Computed properties of In3TaS4 (I-43m)

In3TaS4 was derived from Tl3TaS4 (I-43m) by replacing Tl by In.

How was it computed?
We optimised the atoms and lattice with plane-wave r2SCAN in our DFT code, keeping the symmetry. For comparison we relaxed it with the hybrid HSE06 (our DFT code) and PBEsol (our DFT code).

Computing times, on virtual CPUs of a shared AMD EPYC server
Method | k-points | One run
r2SCAN (our DFT code) | 5×5×5 | 24 s on 1 CPU
PBEsol (our DFT code) | 5×5×5 | 16 s on 1 CPU
r2SCAN (our DFT code, second run) | 5×5×5 | 13 s on 1 CPU
DD-RSH-CAM (our DFT code) | 3×3×3 | 56 s on 1 CPU
HSE06 (our DFT code) | 3×3×3 | 48 s on 1 CPU
One run is the wall time to compute the 8-atom cell from scratch, at fixed geometry with those k-points, plus any analysis of its bands, orbitals and charges, which differs between methods. One run of DD-RSH-CAM (our DFT code) leaves out the run for its permittivity. Semilocal runs correct the energies, forces and stresses of HSE06 (our DFT code) for a coarse k-mesh, and a single run's time leaves them out.

A machine-learned potential finds that this structure, once disturbed, distorts and gains at least 25 meV per atom. The formation energy's elemental references include the S8 molecule. The HSE06 k-mesh is coarse, which can put its gap about 0.05 eV off.

What does the calculation predict?
Band gap (eV): r2SCAN gives 2.32, HSE06 gives 2.70, PBEsol gives 1.85
Formation energy (eV/atom): r2SCAN gives −0.688, HSE06 gives −0.625, PBEsol gives −0.538
Volume per atom (Å³): r2SCAN gives 27.88, HSE06 gives 28.39, PBEsol gives 26.14
Bulk modulus (GPa): PBEsol gives 26
Harmonic-mean electron mass (m_e): HSE06 gives 0.832
Mean electronic permittivity: r2SCAN gives 7.66, PBEsol gives 9.35

In r2SCAN the valence edge is mainly In s and S p. LDA in the program GPAW disagrees on the harmonic-mean electron mass, giving 0.575 m_e.

What is known of its stability?
At 0 K, r2SCAN finds a vibration that is very soft or unstable, though local-orbital LDA in the program SIESTA finds no imaginary vibration at the zone centre.

Where are the atoms?
{"space_group": "I-43m (No. 217)", "abc_angstrom": [7.641, 7.641, 7.641], "angles": [90, 90, 90], "sites": [["S", "8c", 0.3282, 0.3282, 0.3282], ["Ta", "2a", 0, 0, 0], ["In", "6b", 0, 0, 0.5]]}